Relaxed structures: ZrMoSi

The amount of W in ZrMoSi was varied, by putting it in place of one Mo atom in cells of 24 and 12 atoms. In each cell the atoms and the lattice relaxed.

W substituting for Mo in ZrMoSi (Pnma), 12.5% W, relaxed in r2SCAN (VASP):
24
Lattice="0 -7.061 0 6.9773 -3.5305 -0.0014 -0.0017 3.5305 8.2177" pbc="T T T"
W 4.4 -6.178 0.495
Mo 4.404 -2.648 0.502
Si 1.792 -6.178 1.134
Si 1.792 -2.648 1.126
Zr 6.677 -7.944 1.378
Zr 6.677 -4.413 1.378
Zr 3.188 -4.412 2.729
Zr 3.188 -0.884 2.729
Si 5.277 -6.178 2.974
Si 5.28 -2.648 2.981
Mo 0.913 -2.648 3.609
Mo 0.914 0.883 3.611
Mo 6.061 -7.941 4.605
Mo 6.061 -4.415 4.605
Si 1.696 -4.413 5.237
Si 1.696 -0.883 5.237
Zr 3.787 -6.178 5.486
Zr 3.792 -2.648 5.487
Zr 0.303 -2.648 6.839
Zr 0.291 0.883 6.838
Si 5.186 -4.419 7.086
Si 5.186 -0.877 7.086
Mo 2.574 -4.408 7.72
Mo 2.574 -0.888 7.72

W substituting for Mo in ZrMoSi (Pnma), 12.5% W, relaxed in PBEsol (Quantum ESPRESSO):
24
Lattice="0 -6.9928 0 6.9307 -3.4964 -0.0012 -0.0014 3.4964 8.1647" pbc="T T T"
W 4.367 -6.119 0.495
Mo 4.37 -2.622 0.501
Si 1.775 -6.119 1.131
Si 1.777 -2.622 1.124
Zr 6.632 -7.867 1.368
Zr 6.632 -4.371 1.368
Zr 3.167 -4.37 2.714
Zr 3.167 -0.875 2.714
Si 5.241 -6.119 2.955
Si 5.242 -2.622 2.958
Mo 0.903 -2.622 3.584
Mo 0.903 0.874 3.586
Mo 6.026 -7.865 4.579
Mo 6.026 -4.372 4.579
Si 1.688 -4.37 5.207
Si 1.688 -0.874 5.207
Zr 3.761 -6.119 5.448
Zr 3.767 -2.622 5.449
Zr 0.302 -2.622 6.797
Zr 0.29 0.874 6.797
Si 5.154 -4.378 7.035
Si 5.154 -0.867 7.035
Mo 2.561 -4.366 7.668
Mo 2.561 -0.878 7.668

W substituting for Mo in ZrMoSi (Pnma), 25% W, relaxed in r2SCAN (VASP):
12
Lattice="0 -3.5297 0 -6.9776 0 0.0031 0.0037 0 -8.2168" pbc="T T T"
W -2.574 -2.647 -7.718
Si -5.182 -2.647 -7.079
Zr -0.296 -0.882 -6.838
Zr -3.784 -0.882 -5.485
Si -1.695 -2.647 -5.242
Mo -6.061 -2.647 -4.602
Mo -0.914 -0.882 -3.613
Si -5.279 -0.882 -2.976
Zr -3.186 -2.647 -2.731
Zr -6.682 -2.647 -1.374
Si -1.789 -0.882 -1.133
Mo -4.4 -0.882 -0.491

W substituting for Mo in ZrMoSi (Pnma), 25% W, relaxed in PBEsol (Quantum ESPRESSO):
12
Lattice="0 -3.495 0 -6.9325 0 0.0024 0.0028 0 -8.1669" pbc="T T T"
W -2.562 -2.621 -7.669
Si -5.155 -2.621 -7.032
Zr -0.296 -0.874 -6.799
Zr -3.761 -0.874 -5.449
Si -1.687 -2.621 -5.21
Mo -6.027 -2.621 -4.577
Mo -0.902 -0.874 -3.589
Si -5.242 -0.874 -2.954
Zr -3.166 -2.621 -2.719
Zr -6.638 -2.621 -1.363
Si -1.774 -0.874 -1.136
Mo -4.369 -0.874 -0.492
